Relaxed structures: SnPbGe2Si8

Biaxial strain was applied to SnPbGe2Si8 in the (010) plane. Positive strain is tensile. Indices refer to the conventional cell of the ordered crystal (P1). The atoms and the rest of the lattice relaxed, so that the only stress is the imposed one.

SnPbGe2Si8 (P1), relaxed in r2SCAN (our DFT code):
12
Lattice="1.1662 -6.8454 -0.0006 -1.1882 -3.7069 -5.7637 6.9728 -0.0012 0.0019" pbc="T T T"
Si 4.428 -6.202 -5.37
Si 3.449 -4.083 -5.045
Si 1.24 -4.373 -4.176
Si 1.177 -9.218 -4.075
Ge 4.712 -2.876 -3.38
Sn 4.624 -7.4 -3.118
Si 2.158 -7.746 -2.534
Si 1.14 -5.662 -2.17
Si 5.886 -5.973 -1.333
Si 4.674 -3.95 -1.199
Ge 2.42 -4.497 -0.505
Pb 1.156 -2.125 -0.231

SnPbGe2Si8 (P1), relaxed in PBEsol (our DFT code):
12
Lattice="1.1624 -6.8286 0 -1.1846 -3.6973 -5.7503 6.9569 -0.0001 0" pbc="T T T"
Si 4.417 -6.185 -5.358
Si 3.439 -4.071 -5.036
Si 1.239 -4.36 -4.166
Si 1.173 -9.194 -4.065
Ge 4.702 -2.87 -3.374
Sn 4.615 -7.38 -3.109
Si 2.153 -7.726 -2.528
Si 1.133 -5.648 -2.167
Si 5.873 -5.957 -1.329
Si 4.663 -3.939 -1.197
Ge 2.415 -4.488 -0.505
Pb 1.154 -2.12 -0.23

SnPbGe2Si8 (P1), -1.2% biaxial strain in the (010) plane, relaxed in r2SCAN (our DFT code):
12
Lattice="1.1522 -6.7634 -0.0135 -1.1659 -3.6721 -5.808 6.8891 -0.0012 -0.0079" pbc="T T T"
Si 4.382 -6.142 -5.424
Si 3.413 -4.04 -5.09
Si 1.229 -4.333 -4.209
Si 1.166 -9.108 -4.125
Ge 4.659 -2.854 -3.412
Sn 4.579 -7.309 -3.162
Si 2.135 -7.663 -2.568
Si 1.127 -5.595 -2.193
Si 5.815 -5.909 -1.354
Si 4.619 -3.9 -1.224
Ge 2.39 -4.449 -0.518
Pb 1.148 -2.09 -0.243

SnPbGe2Si8 (P1), -1.2% biaxial strain in the (010) plane, relaxed in PBEsol (our DFT code):
12
Lattice="1.1485 -6.7467 -0.0138 -1.1616 -3.6633 -5.7992 6.8734 -0.0001 -0.0104" pbc="T T T"
Si 4.373 -6.126 -5.418
Si 3.404 -4.03 -5.085
Si 1.228 -4.322 -4.201
Si 1.163 -9.085 -4.12
Ge 4.649 -2.848 -3.41
Sn 4.571 -7.289 -3.158
Si 2.13 -7.643 -2.566
Si 1.121 -5.581 -2.192
Si 5.802 -5.894 -1.353
Si 4.609 -3.888 -1.225
Ge 2.385 -4.441 -0.518
Pb 1.148 -2.084 -0.242

SnPbGe2Si8 (P1), -1.2% biaxial strain in the (010) plane, relaxed in HSE06 (our DFT code):
12
Lattice="1.151 -6.7586 -0.0135 -1.1654 -3.6697 -5.8045 6.8832 -0.001 -0.0073" pbc="T T T"
Si 4.383 -6.138 -5.418
Si 3.41 -4.039 -5.089
Si 1.225 -4.334 -4.212
Si 1.167 -9.102 -4.121
Ge 4.653 -2.85 -3.409
Sn 4.575 -7.303 -3.159
Si 2.135 -7.659 -2.561
Si 1.125 -5.592 -2.194
Si 5.809 -5.907 -1.355
Si 4.617 -3.897 -1.221
Ge 2.385 -4.44 -0.516
Pb 1.146 -2.087 -0.242

SnPbGe2Si8 (P1), -1.2% biaxial strain in the (010) plane, relaxed in LDA (CP2K):
12
Lattice="1.1323 -6.6729 -0.0146 -1.1434 -3.6237 -5.7298 6.7907 0.0023 -0.0168" pbc="T T T"
Si 4.344 -6.06 -5.352
Si 3.37 -3.986 -5.028
Si 1.206 -4.287 -4.171
Si 1.148 -8.984 -4.073
Ge 4.591 -2.807 -3.372
Sn 4.515 -7.212 -3.126
Si 2.116 -7.567 -2.521
Si 1.111 -5.519 -2.166
Si 5.727 -5.833 -1.349
Si 4.551 -3.841 -1.213
Ge 2.345 -4.368 -0.511
Pb 1.129 -2.067 -0.244

SnPbGe2Si8 (P1), +1.2% biaxial strain in the (010) plane, relaxed in r2SCAN (our DFT code):
12
Lattice="1.1802 -6.9276 0.0123 -1.2115 -3.7422 -5.7225 7.0564 -0.0012 0.013" pbc="T T T"
Si 4.472 -6.263 -5.319
Si 3.483 -4.126 -5.001
Si 1.25 -4.414 -4.145
Si 1.187 -9.327 -4.027
Ge 4.765 -2.9 -3.347
Sn 4.67 -7.49 -3.075
Si 2.181 -7.83 -2.503
Si 1.151 -5.729 -2.147
Si 5.955 -6.038 -1.31
Si 4.729 -4.001 -1.174
Ge 2.45 -4.546 -0.493
Pb 1.164 -2.158 -0.22

SnPbGe2Si8 (P1), +1.2% biaxial strain in the (010) plane, relaxed in PBEsol (our DFT code):
12
Lattice="1.1764 -6.9106 0.0143 -1.2091 -3.7315 -5.7046 7.0404 -0.0001 0.0126" pbc="T T T"
Si 4.461 -6.244 -5.301
Si 3.473 -4.113 -4.988
Si 1.248 -4.4 -4.131
Si 1.182 -9.303 -4.011
Ge 4.754 -2.892 -3.337
Sn 4.659 -7.47 -3.062
Si 2.175 -7.809 -2.493
Si 1.144 -5.715 -2.142
Si 5.942 -6.021 -1.304
Si 4.718 -3.99 -1.169
Ge 2.444 -4.537 -0.491
Pb 1.162 -2.154 -0.217

SnPbGe2Si8 (P1), +1.2% biaxial strain in the (010) plane, relaxed in HSE06 (our DFT code):
12
Lattice="1.179 -6.9228 0.0121 -1.2109 -3.7398 -5.719 7.0504 -0.0011 0.0134" pbc="T T T"
Si 4.474 -6.258 -5.315
Si 3.479 -4.125 -4.999
Si 1.245 -4.416 -4.147
Si 1.187 -9.321 -4.024
Ge 4.759 -2.896 -3.345
Sn 4.665 -7.483 -3.072
Si 2.181 -7.826 -2.497
Si 1.149 -5.726 -2.147
Si 5.948 -6.036 -1.31
Si 4.727 -3.998 -1.171
Ge 2.444 -4.536 -0.492
Pb 1.162 -2.155 -0.221

SnPbGe2Si8 (P1), +1.2% biaxial strain in the (010) plane, relaxed in LDA (CP2K):
12
Lattice="1.1598 -6.835 0.0107 -1.1892 -3.6931 -5.6431 6.9556 0.0023 0.0043" pbc="T T T"
Si 4.433 -6.179 -5.247
Si 3.438 -4.072 -4.938
Si 1.225 -4.367 -4.105
Si 1.167 -9.2 -3.975
Ge 4.695 -2.852 -3.306
Sn 4.604 -7.39 -3.038
Si 2.16 -7.733 -2.455
Si 1.134 -5.653 -2.118
Si 5.864 -5.959 -1.304
Si 4.659 -3.94 -1.163
Ge 2.404 -4.463 -0.487
Pb 1.145 -2.132 -0.221

SnPbGe2Si8 (P1), +2.4% biaxial strain in the (010) plane, relaxed in r2SCAN (our DFT code):
12
Lattice="1.1941 -7.0098 0.0251 -1.2354 -3.778 -5.6845 7.1401 -0.0012 0.0251" pbc="T T T"
Si 4.516 -6.325 -5.27
Si 3.517 -4.169 -4.96
Si 1.259 -4.455 -4.114
Si 1.197 -9.435 -3.982
Ge 4.817 -2.926 -3.316
Sn 4.715 -7.579 -3.033
Si 2.203 -7.914 -2.473
Si 1.162 -5.796 -2.125
Si 6.025 -6.104 -1.286
Si 4.784 -4.051 -1.149
Ge 2.479 -4.596 -0.48
Pb 1.172 -2.19 -0.21

SnPbGe2Si8 (P1), +2.4% biaxial strain in the (010) plane, relaxed in PBEsol (our DFT code):
12
Lattice="1.1903 -6.9925 0.0307 -1.2382 -3.7651 -5.6565 7.1239 -0.0001 0.0312" pbc="T T T"
Si 4.498 -6.303 -5.24
Si 3.502 -4.156 -4.934
Si 1.256 -4.437 -4.09
Si 1.188 -9.411 -3.951
Ge 4.802 -2.917 -3.296
Sn 4.702 -7.56 -3.008
Si 2.194 -7.889 -2.455
Si 1.155 -5.78 -2.113
Si 6.01 -6.086 -1.273
Si 4.769 -4.042 -1.135
Ge 2.473 -4.586 -0.472
Pb 1.172 -2.186 -0.202

SnPbGe2Si8 (P1), +2.4% biaxial strain in the (010) plane, relaxed in HSE06 (our DFT code):
12
Lattice="1.193 -7.0049 0.025 -1.2346 -3.7754 -5.6808 7.134 -0.0011 0.0253" pbc="T T T"
Si 4.518 -6.32 -5.266
Si 3.513 -4.168 -4.957
Si 1.254 -4.458 -4.116
Si 1.197 -9.429 -3.978
Ge 4.811 -2.921 -3.313
Sn 4.711 -7.572 -3.031
Si 2.204 -7.91 -2.467
Si 1.16 -5.793 -2.125
Si 6.017 -6.102 -1.286
Si 4.782 -4.048 -1.146
Ge 2.473 -4.585 -0.479
Pb 1.171 -2.187 -0.211

SnPbGe2Si8 (P1), +2.4% biaxial strain in the (010) plane, relaxed in LDA (CP2K):
12
Lattice="1.1735 -6.916 0.0238 -1.2133 -3.728 -5.6042 7.0381 0.0024 0.0168" pbc="T T T"
Si 4.476 -6.24 -5.197
Si 3.471 -4.115 -4.895
Si 1.233 -4.408 -4.074
Si 1.175 -9.307 -3.929
Ge 4.746 -2.877 -3.274
Sn 4.648 -7.478 -2.996
Si 2.182 -7.817 -2.425
Si 1.145 -5.719 -2.096
Si 5.932 -6.024 -1.279
Si 4.712 -3.99 -1.137
Ge 2.432 -4.512 -0.474
Pb 1.154 -2.163 -0.211

SnPbGe2Si8 (P1), +2.4% biaxial strain in the (010) plane, other dimensions held, relaxed in r2SCAN (our DFT code):
12
Lattice="1.1941 -7.0098 -0.0007 -1.2166 -3.796 -5.7638 7.1401 -0.0012 0.0018" pbc="T T T"
Si 4.534 -6.345 -5.371
Si 3.533 -4.186 -5.045
Si 1.271 -4.472 -4.182
Si 1.211 -9.445 -4.068
Ge 4.827 -2.937 -3.382
Sn 4.726 -7.585 -3.113
Si 2.212 -7.925 -2.536
Si 1.17 -5.803 -2.172
Si 6.027 -6.112 -1.34
Si 4.789 -4.052 -1.193
Ge 2.48 -4.598 -0.508
Pb 1.173 -2.186 -0.226

SnPbGe2Si8 (P1), +2.4% biaxial strain in the (010) plane, other dimensions held, relaxed in PBEsol (our DFT code):
12
Lattice="1.1903 -6.9925 0 -1.213 -3.7861 -5.7503 7.1239 -0.0001 0" pbc="T T T"
Si 4.524 -6.326 -5.36
Si 3.524 -4.174 -5.036
Si 1.27 -4.459 -4.172
Si 1.207 -9.421 -4.056
Ge 4.817 -2.93 -3.376
Sn 4.715 -7.565 -3.105
Si 2.206 -7.904 -2.531
Si 1.164 -5.789 -2.169
Si 6.014 -6.095 -1.337
Si 4.778 -4.041 -1.19
Ge 2.475 -4.588 -0.508
Pb 1.172 -2.181 -0.225

SnPbGe2Si8 (P1), +2.4% biaxial strain in the (010) plane, other dimensions held, relaxed in HSE06 (our DFT code):
12
Lattice="1.193 -7.0049 -0.0007 -1.2162 -3.7934 -5.76 7.134 -0.0011 0.0025" pbc="T T T"
Si 4.536 -6.34 -5.366
Si 3.529 -4.185 -5.042
Si 1.266 -4.474 -4.185
Si 1.211 -9.439 -4.064
Ge 4.821 -2.933 -3.379
Sn 4.721 -7.578 -3.111
Si 2.212 -7.921 -2.53
Si 1.167 -5.8 -2.171
Si 6.02 -6.109 -1.34
Si 4.787 -4.049 -1.19
Ge 2.474 -4.588 -0.507
Pb 1.172 -2.183 -0.227

SnPbGe2Si8 (P1), +2.4% biaxial strain in the (010) plane, other dimensions held, relaxed in LDA (CP2K):
12
Lattice="1.1736 -6.916 -0.0017 -1.1944 -3.7458 -5.6845 7.0381 0.0024 -0.0065" pbc="T T T"
Si 4.494 -6.26 -5.299
Si 3.487 -4.131 -4.982
Si 1.246 -4.424 -4.143
Si 1.19 -9.316 -4.015
Ge 4.757 -2.889 -3.341
Sn 4.659 -7.483 -3.077
Si 2.191 -7.827 -2.489
Si 1.152 -5.726 -2.143
Si 5.935 -6.032 -1.333
Si 4.718 -3.991 -1.181
Ge 2.434 -4.514 -0.501
Pb 1.155 -2.159 -0.228
